Computed properties of Pt2ZrS4Te2 (P3m1)

This crystal was modelled from Hf2ZrS4Te2 (P3m1; itself made from HfS2 by substitution) by replacing Hf by Pt.

Method
We optimised the atoms and lattice with plane-wave rVV10 in the DFT code, keeping the symmetry. We then ran the hybrid HSE06 on the result. For comparison we relaxed it with r2SCAN+rVV10.

Computing times, on virtual CPUs of a shared Intel Xeon server
Method | k-points | One run
rVV10 | 9×9×2 | 68 s on 1 CPU
r2SCAN+rVV10 | 9×9×2 | 60 s on 1 CPU
HSE06 | 9×9×2 | 91 s on 6 CPUs
One run is the wall time to compute the 9-atom cell from scratch, at fixed geometry with those k-points, plus any analysis of its bands, orbitals and charges, which differs between methods.

The formation energy's elemental references include the S8 molecule. HSE06 tends to make a metal's bands too wide and its moments too large, so a GGA is often nearer to measurement. The density of states is a broadened average over interpolated bands, and can be 20% or more from the value at the Fermi level itself. The geometry comes from the rVV10 functional, which tends to make lattice constants too large, by up to about 3%.

Structure
{"space_group": "P3m1 (No. 156)", "abc_angstrom": [3.766, 3.766, 16.661], "angles": [90, 90, 120], "sites": [["S", "1c", 0.6667, 0.3333, 0.2437], ["S", "1b", 0.3333, 0.6667, 0.1039], ["S", "1b", 0.3333, 0.6667, 0.3846], ["S", "1b", 0.3333, 0.6667, 0.7568], ["Zr", "1a", 0, 0, 0.6736], ["Te", "1c", 0.6667, 0.3333, 0.5555], ["Te", "1c", 0.6667, 0.3333, 0.9381], ["Pt", "1a", 0, 0, 0.0298], ["Pt", "1a", 0, 0, 0.3141]]}

Properties
Formation energy (eV/atom): rVV10 gives −0.669, r2SCAN+rVV10 gives −0.763
Volume per atom (Å³): rVV10 gives 22.74, r2SCAN+rVV10 gives 22.06
Bulk modulus (GPa): rVV10 gives 44, r2SCAN+rVV10 gives 41
Density of states at E_F (states/eV per atom): rVV10 gives 0.22, HSE06 gives 0.09, r2SCAN+rVV10 gives 0.17

It has no band gap in rVV10, and the states at the Fermi level are mainly Zr d and S p. It has none in HSE06 either.

Stability
At 0 K, rVV10 finds no imaginary vibration at the zone centre.